Computed properties of In4Al3Sb6As (R3m)

In4Al3Sb6As was derived from In4Al3P6As (R3m; itself made from InP by substitution) by replacing P by Sb.

How was it computed?
r2SCAN: meta-GGA DFT (our DFT code), gave the structure
HSE06: hybrid DFT (our DFT code), relaxed for itself
PBEsol: plane-wave DFT (our DFT code), relaxed for itself
PET-OMAD-S: machine-learned potential, relaxed for itself

Computing times, on virtual CPUs of a shared Intel Xeon server
Method | k-points | One run
r2SCAN (our DFT code) | 6×6×6 | 3.4 min on 2 CPUs
r2SCAN (VASP) | 6×6×6 | not given
PBEsol (our DFT code) | 6×6×6 | 2.9 min on 1 CPU
r2SCAN+D3(BJ)-ATM (our DFT code) | 6×6×6 | 3.1 min on 1 CPU
SCAN+rVV10 (VASP) | 6×6×6 | not given
HSE06 (our DFT code) | 6×6×6 | 3.3 min on 16 CPUs
HSE12 (our DFT code) | 6×6×6 | 3.3 min on 16 CPUs
PET-OMAD-S | n/a | under 1 s on 1 CPU
One run is the wall time to compute the 14-atom cell from scratch, at fixed geometry with those k-points, plus any analysis of its bands, orbitals and charges, which differs between methods.

Spin-orbit coupling is left out of the properties listed below, though the crystal holds Sb.

Where are the atoms?
Trigonal, R3m (No. 160, hexagonal axes), with a = 4.472 Å, c = 76.891 Å
Al 3a (0, 0, 0.7146), 3a (0, 0, 0.4271), 3a (0, 0, 0.1396)
Sb 3a (0, 0, 0.7495), 3a (0, 0, 0.4620), 3a (0, 0, 0.1742), 3a (0, 0, 0.8911), 3a (0, 0, 0.6080), 3a (0, 0, 0.3249)
As 3a (0, 0, 0.0397)
In 3a (0, 0, 0.0052), 3a (0, 0, 0.8544), 3a (0, 0, 0.5713), 3a (0, 0, 0.2883)

What is known of its stability?
At 0 K, PBEsol finds no imaginary vibration at the zone centre.

What does the calculation predict?
Band gap (eV): r2SCAN gives 0.04, HSE06 gives 0.20, PBEsol gives 0.00
Formation energy (eV/atom): r2SCAN gives −0.242, HSE06 gives −0.237, PBEsol gives −0.082, PET-OMAD-S gives −0.088
Volume per atom (Å³): r2SCAN gives 31.71, HSE06 gives 31.60, PBEsol gives 31.29, PET-OMAD-S gives 31.24
Bulk modulus (GPa): PET-OMAD-S gives 47
Highest TO phonon at Γ (cm⁻¹): PBEsol gives 315, PET-OMAD-S gives 316

The r2SCAN gap is so narrow that the bands may be crossed or inverted.